PdTl2Br2Cl4 (I4/mmm)

The starting structure is a calculated one from the Alexandria database (agm004565348).

Structure relaxed by r2SCAN in the program VASP. Also run on that structure: the hybrid HSE06 (VASP). Relaxed separately: PBEsol (VASP) and the machine-learned potential PET-MAD-S 1.6.

Computing times, on virtual CPUs of a shared Intel Xeon server
Method | k-points | One run
r2SCAN (VASP) | 5×5×5 | not given
r2SCAN (GPAW) | 5×5×5 | 7.4 min on 8 CPUs
PBEsol (VASP) | 5×5×5 | not given
HSE06 (VASP) | 3×3×3 | not given
HSEsol (VASP) | 3×3×3 | not given
PET-MAD-S 1.6 | n/a | under 1 s on 1 CPU
One run is the wall time to compute the 9-atom cell from scratch, at fixed geometry with those k-points, plus any analysis of its bands, orbitals and charges, which differs between methods.

Spin-orbit coupling is left out of the properties listed below, though the crystal holds Tl. The formation energy's elemental references include the Br2 molecule.

The crystal is tetragonal (I4/mmm). Its primitive cell in fractional coordinates:
a, b, c = 7.051, 7.051, 7.051 Å; α, β, γ = 119.96°, 119.96°, 90.08°
Cl 0.2333 0.2333 0.4666
Cl 0.7667 0.7667 0.5334
Cl 0.2333 0.7667 0
Cl 0.7667 0.2333 0
Br 0.2487 0.2487 0
Br 0.7513 0.7513 0
Pd 0 0 0
Tl 0.75 0.25 0.5
Tl 0.25 0.75 0.5

Pd has 2 Br at 2.48 and 4 Cl at 2.33 Å.

Band gap (eV): r2SCAN gives 0.75, HSE06 gives 1.45, PBEsol gives 0.45
Formation energy (eV/atom): r2SCAN gives −0.873, PBEsol gives −0.735, PET-MAD-S 1.6 gives −0.894
Volume per atom (Å³): r2SCAN gives 27.56, PBEsol gives 26.17, PET-MAD-S 1.6 gives 27.48
Bulk modulus (GPa): PET-MAD-S 1.6 gives 18
Harmonic-mean electron mass (m_e): r2SCAN gives 0.535, PBEsol gives 0.457
Harmonic-mean hole mass (m_e): r2SCAN gives 1.09, PBEsol gives 0.96

In r2SCAN the gap is indirect; the valence edge is mainly Br p; the conduction edge is mainly Pd d and Br p.

At 0 K, PBEsol finds a vibration that is very soft or unstable.